Relaxed structures: Ba8CuGa2

The amount of K in Ba8CuGa2 was varied, by putting it in place of one Ba atom (next to 1 Cu and 3 Ga) in cells of 22 and 11 atoms. In each cell the atoms and the lattice relaxed.

Ba8CuGa2 (C2/m), relaxed in PBEsol:
{"group": "C2/m", "cell": {"a": 20.428, "b": 5.618, "c": 7.795, "beta": 105.5}, "sites": [["Ba", "4i", 0.0343, 0.5, 0.8007], ["Ba", "4i", 0.0961, 0, 0.4322], ["Ba", "4i", 0.1622, 0, 0.9607], ["Ba", "4i", 0.2082, 0.5, 0.3082], ["Cu", "2a", 0, 0, 0], ["Ga", "4i", 0.188, 0.5, 0.7157]]}

Ba8CuGa2 (C2/m), relaxed in HSE06:
{"group": "C2/m", "cell": {"a": 21.414, "b": 5.795, "c": 8.176, "beta": 104.29}, "sites": [["Ba", "4i", 0.0405, 0.5, 0.8006], ["Ba", "4i", 0.0971, 0, 0.4339], ["Ba", "4i", 0.1665, 0, 0.9667], ["Ba", "4i", 0.2116, 0.5, 0.3201], ["Cu", "2a", 0, 0, 0], ["Ga", "4i", 0.1903, 0.5, 0.7171]]}

K substituting for Ba (next to 1 Cu and 3 Ga) in Ba8CuGa2 (C2/m), 6.25% K, relaxed in r2SCAN:
22
Lattice="-2.0899 5.6852 7.8156 2.0878 5.6837 -7.815 -10.5978 -2.8403 -0.0075" pbc="T T T"
Ba -4.653 5.714 -5.42
Ba -7.328 2.825 -4.453
Ba -1.202 5.699 -3.387
Ba -3.892 2.842 -2.527
Ga -5.971 -0.047 -2.285
Ga -6.015 5.733 -2.324
Ba -9.342 0.074 -1.549
Ba -9.391 5.609 -1.531
Ba -7.097 8.519 -0.318
K -6.969 2.856 -0.246
Cu -0.191 5.701 0
Cu -10.593 8.514 -0.017
Ba -3.544 0.081 0.267
Ba -3.599 5.603 0.267
Ba -1.138 2.853 1.554
Ba -1.291 8.521 1.576
Ga -4.666 8.533 2.165
Ga -4.447 2.838 2.393
Ba -6.718 5.661 2.443
Ba -9.416 2.865 3.375
Ba -3.222 5.664 4.464
Ba -5.914 2.839 5.479

K substituting for Ba (next to 1 Cu and 3 Ga) in Ba8CuGa2 (C2/m), 6.25% K, relaxed in PBEsol:
22
Lattice="-2.0822 5.5979 7.5665 2.0823 5.5949 -7.5643 -10.2592 -2.7983 0.0741" pbc="T T T"
Ba -4.493 5.606 -5.229
Ba -7.091 2.785 -4.232
Ba -1.101 5.614 -3.266
Ba -3.682 2.797 -2.37
Ga -5.798 -0.053 -2.164
Ga -5.834 5.646 -2.199
Ba -3.645 8.388 -2.183
Ba -9.102 0.048 -1.438
Ba -9.145 5.547 -1.43
Ba -6.889 8.387 -0.266
K -6.786 2.81 -0.196
Cu -0.166 5.613 0.008
Cu -0.003 11.18 -0.006
Ba -3.408 0.077 0.299
Ba -3.468 5.515 0.304
Ba -1.057 2.808 1.521
Ba -1.187 8.389 1.543
Ga -4.493 8.401 2.132
Ga -4.299 2.79 2.349
Ba -6.57 5.59 2.375
Ba -9.159 2.811 3.333
Ba -3.131 5.578 4.317

K substituting for Ba (next to 1 Cu and 3 Ga) in Ba8CuGa2 (C2/m), 6.25% K, relaxed in HSE06 (doubtful: the result may have an error that comes from the set-up or the analysis):
22
Lattice="-2.1051 5.7596 7.9405 2.1043 5.7619 -7.9423 -10.7573 -2.8797 -0.028" pbc="T T T"
Ba -4.745 5.782 -5.479
Ba -7.437 2.854 -4.486
Ba -1.216 5.797 -3.496
Ba -3.934 2.883 -2.623
Ga -6.104 5.812 -2.373
Ga -6.064 -0.047 -2.349
Ba -9.441 0.076 -1.607
Ba -9.484 5.685 -1.582
Ba -7.153 8.636 -0.314
K -7.015 2.89 -0.241
Cu -10.745 8.625 -0.052
Cu -0.214 5.779 0.002
Ba -3.663 0.091 0.235
Ba -3.684 5.672 0.24
Ba -1.183 2.869 1.594
Ba -1.368 8.652 1.614
Ga -4.747 8.646 2.178
Ga -4.483 2.877 2.431
Ba -6.816 5.741 2.493
Ba -9.58 2.907 3.473
Ba -3.267 5.72 4.484
Ba -5.996 2.874 5.529

K substituting for Ba (next to 1 Cu and 3 Ga) in Ba8CuGa2 (C2/m), 12.5% K, relaxed in r2SCAN (doubtful: two programs disagree under PBEsol):
11
Lattice="0 5.6553 0 -2.0797 0 7.8915 10.5749 -2.8277 0.0109" pbc="T T T"
Ba 7.004 2.828 0.243
Ba 9.388 0 1.591
Ga 6.079 0 2.366
Ba 3.904 2.828 2.434
Ba 1.202 0 3.479
Ba 7.304 2.828 4.456
Ba 4.59 0 5.47
Ga 2.52 2.828 5.504
Ba -0.836 2.828 6.325
K 1.47 0 7.672
Cu 8.347 2.828 7.875

K substituting for Ba (next to 1 Cu and 3 Ga) in Ba8CuGa2 (C2/m), 12.5% K, relaxed in PBEsol (doubtful: two programs disagree under PBEsol):
11
Lattice="0 5.5722 0 -2.0951 0 7.6431 10.2541 -2.7861 -0.0946" pbc="T T T"
Ba 6.798 2.786 0.192
Ba 9.146 0 1.445
Ga 5.902 0 2.231
Ba 3.712 2.786 2.296
Ba 1.096 0 3.334
Ba 7.071 2.786 4.232
Ba 4.471 0 5.273
Ga 2.36 2.786 5.294
Ba -0.938 2.786 6.095
K 1.325 0 7.375
Cu 8.012 2.786 7.525

K substituting for Ba (next to 1 Cu and 3 Ga) in Ba8CuGa2 (C2/m), 12.5% K, relaxed in HSE06:
11
Lattice="0 5.732 0 -2.1046 0 8.0392 10.7217 -2.866 0.0164" pbc="T T T"
Ba 7.054 2.866 0.226
Ba 9.486 0 1.646
Ga 6.177 0 2.419
Ba 3.942 2.866 2.519
Ba 1.206 0 3.631
Ba 7.407 2.866 4.48
Ba 4.68 0 5.544
Ga 2.563 2.866 5.592
Ba -0.805 2.866 6.424
K 1.549 0 7.843
Cu 8.446 2.866 8.009
